Relaxed structures: HfSn3SSe7

Biaxial strain was applied to HfSn3SSe7 in the (0001) plane. Positive strain is tensile. The atoms and the rest of the lattice relaxed, so that the only stress is the imposed one.

HfSn3SSe7 (P3m1), relaxed in LDA (GPAW):
{"group": "P3m1", "cell": {"a": 3.74, "c": 23.627}, "sites": [["Hf", "1b", "1/3", "2/3", 0.0009], ["S", "1a", 0, 0, 0.4343], ["Se", "1a", 0, 0, 0.1865], ["Se", "1a", 0, 0, 0.6806], ["Se", "1a", 0, 0, 0.9358], ["Se", "1c", "2/3", "1/3", 0.0659], ["Se", "1c", "2/3", "1/3", 0.3211], ["Se", "1c", "2/3", "1/3", 0.5623], ["Se", "1c", "2/3", "1/3", 0.8154], ["Sn", "1b", "1/3", "2/3", 0.2538], ["Sn", "1b", "1/3", "2/3", 0.4952], ["Sn", "1b", "1/3", "2/3", 0.7481]]}

HfSn3SSe7 (P3m1), relaxed in HSE06+D3(BJ) (our DFT code):
{"group": "P3m1", "cell": {"a": 3.743, "c": 23.8}, "sites": [["Hf", "1b", "1/3", "2/3", 0.0007], ["S", "1a", 0, 0, 0.4363], ["Se", "1a", 0, 0, 0.1864], ["Se", "1a", 0, 0, 0.6826], ["Se", "1a", 0, 0, 0.9353], ["Se", "1c", "2/3", "1/3", 0.066], ["Se", "1c", "2/3", "1/3", 0.3188], ["Se", "1c", "2/3", "1/3", 0.5617], ["Se", "1c", "2/3", "1/3", 0.815], ["Sn", "1b", "1/3", "2/3", 0.2526], ["Sn", "1b", "1/3", "2/3", 0.4958], ["Sn", "1b", "1/3", "2/3", 0.7489]]}

HfSn3SSe7 (P3m1), -2.4% biaxial strain in the (0001) plane, relaxed in r2SCAN+D3(BJ) (our DFT code):
{"group": "P3m1", "cell": {"a": 3.695, "c": 25.164}, "sites": [["Hf", "1b", "1/3", "2/3", 0.0007], ["S", "1a", 0, 0, 0.4379], ["Se", "1a", 0, 0, 0.1876], ["Se", "1a", 0, 0, 0.6855], ["Se", "1a", 0, 0, 0.9378], ["Se", "1c", "2/3", "1/3", 0.0635], ["Se", "1c", "2/3", "1/3", 0.3159], ["Se", "1c", "2/3", "1/3", 0.5598], ["Se", "1c", "2/3", "1/3", 0.8139], ["Sn", "1b", "1/3", "2/3", 0.2518], ["Sn", "1b", "1/3", "2/3", 0.4958], ["Sn", "1b", "1/3", "2/3", 0.7498]]}

HfSn3SSe7 (P3m1), -2.4% biaxial strain in the (0001) plane, relaxed in rVV10 (our DFT code):
{"group": "P3m1", "cell": {"a": 3.777, "c": 24.898}, "sites": [["Hf", "1b", "1/3", "2/3", 0.0008], ["S", "1a", 0, 0, 0.4355], ["Se", "1a", 0, 0, 0.1863], ["Se", "1a", 0, 0, 0.6823], ["Se", "1a", 0, 0, 0.9367], ["Se", "1c", "2/3", "1/3", 0.0649], ["Se", "1c", "2/3", "1/3", 0.3193], ["Se", "1c", "2/3", "1/3", 0.5617], ["Se", "1c", "2/3", "1/3", 0.8153], ["Sn", "1b", "1/3", "2/3", 0.2529], ["Sn", "1b", "1/3", "2/3", 0.4954], ["Sn", "1b", "1/3", "2/3", 0.7489]]}

HfSn3SSe7 (P3m1), -2.4% biaxial strain in the (0001) plane, relaxed in LDA (GPAW):
{"group": "P3m1", "cell": {"a": 3.65, "c": 24.139}, "sites": [["Hf", "1b", "1/3", "2/3", 0.0007], ["S", "1a", 0, 0, 0.4348], ["Se", "1a", 0, 0, 0.1848], ["Se", "1a", 0, 0, 0.6824], ["Se", "1a", 0, 0, 0.9353], ["Se", "1c", "2/3", "1/3", 0.0661], ["Se", "1c", "2/3", "1/3", 0.3191], ["Se", "1c", "2/3", "1/3", 0.5626], ["Se", "1c", "2/3", "1/3", 0.8168], ["Sn", "1b", "1/3", "2/3", 0.252], ["Sn", "1b", "1/3", "2/3", 0.4956], ["Sn", "1b", "1/3", "2/3", 0.7497]]}

HfSn3SSe7 (P3m1), -2.4% biaxial strain in the (0001) plane, relaxed in HSE06+D3(BJ) (our DFT code):
{"group": "P3m1", "cell": {"a": 3.653, "c": 24.179}, "sites": [["Hf", "1b", "1/3", "2/3", 0.0006], ["S", "1a", 0, 0, 0.436], ["Se", "1a", 0, 0, 0.1853], ["Se", "1a", 0, 0, 0.6831], ["Se", "1a", 0, 0, 0.9347], ["Se", "1c", "2/3", "1/3", 0.0665], ["Se", "1c", "2/3", "1/3", 0.3181], ["Se", "1c", "2/3", "1/3", 0.5622], ["Se", "1c", "2/3", "1/3", 0.816], ["Sn", "1b", "1/3", "2/3", 0.2518], ["Sn", "1b", "1/3", "2/3", 0.4959], ["Sn", "1b", "1/3", "2/3", 0.7497]]}

HfSn3SSe7 (P3m1), -1.2% biaxial strain in the (0001) plane, relaxed in r2SCAN+D3(BJ) (our DFT code):
{"group": "P3m1", "cell": {"a": 3.74, "c": 24.974}, "sites": [["Hf", "1b", "1/3", "2/3", 0.0007], ["S", "1a", 0, 0, 0.438], ["Se", "1a", 0, 0, 0.188], ["Se", "1a", 0, 0, 0.6853], ["Se", "1a", 0, 0, 0.9381], ["Se", "1c", "2/3", "1/3", 0.0632], ["Se", "1c", "2/3", "1/3", 0.3162], ["Se", "1c", "2/3", "1/3", 0.5596], ["Se", "1c", "2/3", "1/3", 0.8135], ["Sn", "1b", "1/3", "2/3", 0.2522], ["Sn", "1b", "1/3", "2/3", 0.4957], ["Sn", "1b", "1/3", "2/3", 0.7494]]}

HfSn3SSe7 (P3m1), -1.2% biaxial strain in the (0001) plane, relaxed in rVV10 (our DFT code):
{"group": "P3m1", "cell": {"a": 3.823, "c": 24.648}, "sites": [["Hf", "1b", "1/3", "2/3", 0.0008], ["S", "1a", 0, 0, 0.4354], ["Se", "1a", 0, 0, 0.1869], ["Se", "1a", 0, 0, 0.6816], ["Se", "1a", 0, 0, 0.9368], ["Se", "1c", "2/3", "1/3", 0.0647], ["Se", "1c", "2/3", "1/3", 0.32], ["Se", "1c", "2/3", "1/3", 0.5616], ["Se", "1c", "2/3", "1/3", 0.8149], ["Sn", "1b", "1/3", "2/3", 0.2535], ["Sn", "1b", "1/3", "2/3", 0.4953], ["Sn", "1b", "1/3", "2/3", 0.7483]]}

HfSn3SSe7 (P3m1), -1.2% biaxial strain in the (0001) plane, relaxed in LDA (GPAW):
{"group": "P3m1", "cell": {"a": 3.695, "c": 23.895}, "sites": [["Hf", "1b", "1/3", "2/3", 0.0009], ["S", "1a", 0, 0, 0.4345], ["Se", "1a", 0, 0, 0.1856], ["Se", "1a", 0, 0, 0.6817], ["Se", "1a", 0, 0, 0.9357], ["Se", "1c", "2/3", "1/3", 0.0661], ["Se", "1c", "2/3", "1/3", 0.3199], ["Se", "1c", "2/3", "1/3", 0.5623], ["Se", "1c", "2/3", "1/3", 0.8162], ["Sn", "1b", "1/3", "2/3", 0.2528], ["Sn", "1b", "1/3", "2/3", 0.4953], ["Sn", "1b", "1/3", "2/3", 0.749]]}

HfSn3SSe7 (P3m1), -1.2% biaxial strain in the (0001) plane, relaxed in HSE06+D3(BJ) (our DFT code):
{"group": "P3m1", "cell": {"a": 3.698, "c": 23.997}, "sites": [["Hf", "1b", "1/3", "2/3", 0.0007], ["S", "1a", 0, 0, 0.4361], ["Se", "1a", 0, 0, 0.1858], ["Se", "1a", 0, 0, 0.6829], ["Se", "1a", 0, 0, 0.935], ["Se", "1c", "2/3", "1/3", 0.0662], ["Se", "1c", "2/3", "1/3", 0.3184], ["Se", "1c", "2/3", "1/3", 0.562], ["Se", "1c", "2/3", "1/3", 0.8155], ["Sn", "1b", "1/3", "2/3", 0.2522], ["Sn", "1b", "1/3", "2/3", 0.4958], ["Sn", "1b", "1/3", "2/3", 0.7493]]}

HfSn3SSe7 (P3m1), +1.2% biaxial strain in the (0001) plane, relaxed in r2SCAN+D3(BJ) (our DFT code):
{"group": "P3m1", "cell": {"a": 3.831, "c": 24.551}, "sites": [["Hf", "1b", "1/3", "2/3", 0.0008], ["S", "1a", 0, 0, 0.438], ["Se", "1a", 0, 0, 0.189], ["Se", "1a", 0, 0, 0.6846], ["Se", "1a", 0, 0, 0.9387], ["Se", "1c", "2/3", "1/3", 0.0628], ["Se", "1c", "2/3", "1/3", 0.317], ["Se", "1c", "2/3", "1/3", 0.5592], ["Se", "1c", "2/3", "1/3", 0.8126], ["Sn", "1b", "1/3", "2/3", 0.2531], ["Sn", "1b", "1/3", "2/3", 0.4955], ["Sn", "1b", "1/3", "2/3", 0.7487]]}

HfSn3SSe7 (P3m1), +1.2% biaxial strain in the (0001) plane, relaxed in rVV10 (our DFT code):
{"group": "P3m1", "cell": {"a": 3.916, "c": 24.091}, "sites": [["Hf", "1b", "1/3", "2/3", 0.0009], ["S", "1a", 0, 0, 0.4349], ["Se", "1a", 0, 0, 0.1882], ["Se", "1a", 0, 0, 0.6797], ["Se", "1a", 0, 0, 0.9371], ["Se", "1c", "2/3", "1/3", 0.0646], ["Se", "1c", "2/3", "1/3", 0.322], ["Se", "1c", "2/3", "1/3", 0.5617], ["Se", "1c", "2/3", "1/3", 0.8138], ["Sn", "1b", "1/3", "2/3", 0.2552], ["Sn", "1b", "1/3", "2/3", 0.495], ["Sn", "1b", "1/3", "2/3", 0.7469]]}

HfSn3SSe7 (P3m1), +1.2% biaxial strain in the (0001) plane, relaxed in LDA (GPAW):
{"group": "P3m1", "cell": {"a": 3.785, "c": 23.341}, "sites": [["Hf", "1b", "1/3", "2/3", 0.0009], ["S", "1a", 0, 0, 0.4341], ["Se", "1a", 0, 0, 0.1875], ["Se", "1a", 0, 0, 0.6795], ["Se", "1a", 0, 0, 0.9358], ["Se", "1c", "2/3", "1/3", 0.0658], ["Se", "1c", "2/3", "1/3", 0.3225], ["Se", "1c", "2/3", "1/3", 0.5623], ["Se", "1c", "2/3", "1/3", 0.8146], ["Sn", "1b", "1/3", "2/3", 0.255], ["Sn", "1b", "1/3", "2/3", 0.495], ["Sn", "1b", "1/3", "2/3", 0.7472]]}

HfSn3SSe7 (P3m1), +1.2% biaxial strain in the (0001) plane, relaxed in HSE06+D3(BJ) (our DFT code):
{"group": "P3m1", "cell": {"a": 3.787, "c": 23.586}, "sites": [["Hf", "1b", "1/3", "2/3", 0.0007], ["S", "1a", 0, 0, 0.4363], ["Se", "1a", 0, 0, 0.1871], ["Se", "1a", 0, 0, 0.6821], ["Se", "1a", 0, 0, 0.9355], ["Se", "1c", "2/3", "1/3", 0.0658], ["Se", "1c", "2/3", "1/3", 0.3193], ["Se", "1c", "2/3", "1/3", 0.5615], ["Se", "1c", "2/3", "1/3", 0.8144], ["Sn", "1b", "1/3", "2/3", 0.2532], ["Sn", "1b", "1/3", "2/3", 0.4957], ["Sn", "1b", "1/3", "2/3", 0.7483]]}

HfSn3SSe7 (P3m1), +2.4% biaxial strain in the (0001) plane, relaxed in r2SCAN+D3(BJ) (our DFT code):
{"group": "P3m1", "cell": {"a": 3.877, "c": 24.311}, "sites": [["Hf", "1b", "1/3", "2/3", 0.0008], ["S", "1a", 0, 0, 0.4379], ["Se", "1a", 0, 0, 0.1897], ["Se", "1a", 0, 0, 0.6841], ["Se", "1a", 0, 0, 0.939], ["Se", "1c", "2/3", "1/3", 0.0626], ["Se", "1c", "2/3", "1/3", 0.3176], ["Se", "1c", "2/3", "1/3", 0.559], ["Se", "1c", "2/3", "1/3", 0.8121], ["Sn", "1b", "1/3", "2/3", 0.2537], ["Sn", "1b", "1/3", "2/3", 0.4954], ["Sn", "1b", "1/3", "2/3", 0.7481]]}

HfSn3SSe7 (P3m1), +2.4% biaxial strain in the (0001) plane, relaxed in rVV10 (our DFT code):
{"group": "P3m1", "cell": {"a": 3.962, "c": 23.777}, "sites": [["Hf", "1b", "1/3", "2/3", 0.0009], ["S", "1a", 0, 0, 0.4345], ["Se", "1a", 0, 0, 0.189], ["Se", "1a", 0, 0, 0.6785], ["Se", "1a", 0, 0, 0.9372], ["Se", "1c", "2/3", "1/3", 0.0645], ["Se", "1c", "2/3", "1/3", 0.3234], ["Se", "1c", "2/3", "1/3", 0.5618], ["Se", "1c", "2/3", "1/3", 0.8131], ["Sn", "1b", "1/3", "2/3", 0.2563], ["Sn", "1b", "1/3", "2/3", 0.4949], ["Sn", "1b", "1/3", "2/3", 0.7459]]}

HfSn3SSe7 (P3m1), +2.4% biaxial strain in the (0001) plane, relaxed in LDA (GPAW):
{"group": "P3m1", "cell": {"a": 3.83, "c": 23.02}, "sites": [["Hf", "1b", "1/3", "2/3", 0.001], ["S", "1a", 0, 0, 0.4334], ["Se", "1a", 0, 0, 0.1887], ["Se", "1a", 0, 0, 0.6778], ["Se", "1a", 0, 0, 0.936], ["Se", "1c", "2/3", "1/3", 0.0659], ["Se", "1c", "2/3", "1/3", 0.3243], ["Se", "1c", "2/3", "1/3", 0.5621], ["Se", "1c", "2/3", "1/3", 0.8136], ["Sn", "1b", "1/3", "2/3", 0.2565], ["Sn", "1b", "1/3", "2/3", 0.4946], ["Sn", "1b", "1/3", "2/3", 0.7459]]}

HfSn3SSe7 (P3m1), +2.4% biaxial strain in the (0001) plane, relaxed in HSE06+D3(BJ) (our DFT code):
{"group": "P3m1", "cell": {"a": 3.832, "c": 23.352}, "sites": [["Hf", "1b", "1/3", "2/3", 0.0007], ["S", "1a", 0, 0, 0.4363], ["Se", "1a", 0, 0, 0.1878], ["Se", "1a", 0, 0, 0.6815], ["Se", "1a", 0, 0, 0.9358], ["Se", "1c", "2/3", "1/3", 0.0656], ["Se", "1c", "2/3", "1/3", 0.32], ["Se", "1c", "2/3", "1/3", 0.5613], ["Se", "1c", "2/3", "1/3", 0.8138], ["Sn", "1b", "1/3", "2/3", 0.2539], ["Sn", "1b", "1/3", "2/3", 0.4956], ["Sn", "1b", "1/3", "2/3", 0.7477]]}

HfSn3SSe7 (P3m1), +2.4% biaxial strain in the (0001) plane, other dimensions held, relaxed in r2SCAN+D3(BJ) (our DFT code):
{"group": "P3m1", "cell": {"a": 3.877, "c": 24.769}, "sites": [["Hf", "1b", "1/3", "2/3", 0.0008], ["S", "1a", 0, 0, 0.4389], ["Se", "1a", 0, 0, 0.1906], ["Se", "1a", 0, 0, 0.6852], ["Se", "1a", 0, 0, 0.94], ["Se", "1c", "2/3", "1/3", 0.0615], ["Se", "1c", "2/3", "1/3", 0.3165], ["Se", "1c", "2/3", "1/3", 0.558], ["Se", "1c", "2/3", "1/3", 0.8111], ["Sn", "1b", "1/3", "2/3", 0.2536], ["Sn", "1b", "1/3", "2/3", 0.4955], ["Sn", "1b", "1/3", "2/3", 0.7482]]}

HfSn3SSe7 (P3m1), +2.4% biaxial strain in the (0001) plane, other dimensions held, relaxed in rVV10 (our DFT code):
{"group": "P3m1", "cell": {"a": 3.962, "c": 24.381}, "sites": [["Hf", "1b", "1/3", "2/3", 0.001], ["S", "1a", 0, 0, 0.4358], ["Se", "1a", 0, 0, 0.19], ["Se", "1a", 0, 0, 0.6803], ["Se", "1a", 0, 0, 0.9386], ["Se", "1c", "2/3", "1/3", 0.0632], ["Se", "1c", "2/3", "1/3", 0.3216], ["Se", "1c", "2/3", "1/3", 0.5603], ["Se", "1c", "2/3", "1/3", 0.8121], ["Sn", "1b", "1/3", "2/3", 0.2559], ["Sn", "1b", "1/3", "2/3", 0.4949], ["Sn", "1b", "1/3", "2/3", 0.7463]]}

HfSn3SSe7 (P3m1), +2.4% biaxial strain in the (0001) plane, other dimensions held, relaxed in LDA (GPAW):
{"group": "P3m1", "cell": {"a": 3.83, "c": 23.63}, "sites": [["Hf", "1b", "1/3", "2/3", 0.001], ["S", "1a", 0, 0, 0.435], ["Se", "1a", 0, 0, 0.1898], ["Se", "1a", 0, 0, 0.6799], ["Se", "1a", 0, 0, 0.9376], ["Se", "1c", "2/3", "1/3", 0.0644], ["Se", "1c", "2/3", "1/3", 0.3222], ["Se", "1c", "2/3", "1/3", 0.5606], ["Se", "1c", "2/3", "1/3", 0.8125], ["Sn", "1b", "1/3", "2/3", 0.256], ["Sn", "1b", "1/3", "2/3", 0.4947], ["Sn", "1b", "1/3", "2/3", 0.7463]]}

HfSn3SSe7 (P3m1), +2.4% biaxial strain in the (0001) plane, other dimensions held, relaxed in HSE06+D3(BJ) (our DFT code):
{"group": "P3m1", "cell": {"a": 3.832, "c": 23.801}, "sites": [["Hf", "1b", "1/3", "2/3", 0.0007], ["S", "1a", 0, 0, 0.4375], ["Se", "1a", 0, 0, 0.1881], ["Se", "1a", 0, 0, 0.6831], ["Se", "1a", 0, 0, 0.9368], ["Se", "1c", "2/3", "1/3", 0.0645], ["Se", "1c", "2/3", "1/3", 0.3182], ["Se", "1c", "2/3", "1/3", 0.5605], ["Se", "1c", "2/3", "1/3", 0.8133], ["Sn", "1b", "1/3", "2/3", 0.2532], ["Sn", "1b", "1/3", "2/3", 0.4957], ["Sn", "1b", "1/3", "2/3", 0.7483]]}
